Relaxed structures: NiGe

Films of NiGe with (010) faces were cut to different thicknesses. Each has the bulk's composition, and bare surfaces. The in-plane lattice was held at the bulk's, and all atoms relaxed.

The (010) surface of NiGe (Pnma), 3.5 Å film, relaxed in PBEsol (VASP):
8
Lattice="5.7255 0 0 0 5.2978 0 0 0 14.7295" pbc="T T F"
Ge 2.862 1.324 6.043
Ge 0 3.973 6.043
Ni 1.431 0 7.365
Ni 4.294 0 7.364
Ni 1.431 2.649 7.365
Ni 4.294 2.649 7.364
Ge 0 1.324 8.687
Ge 2.863 3.973 8.687
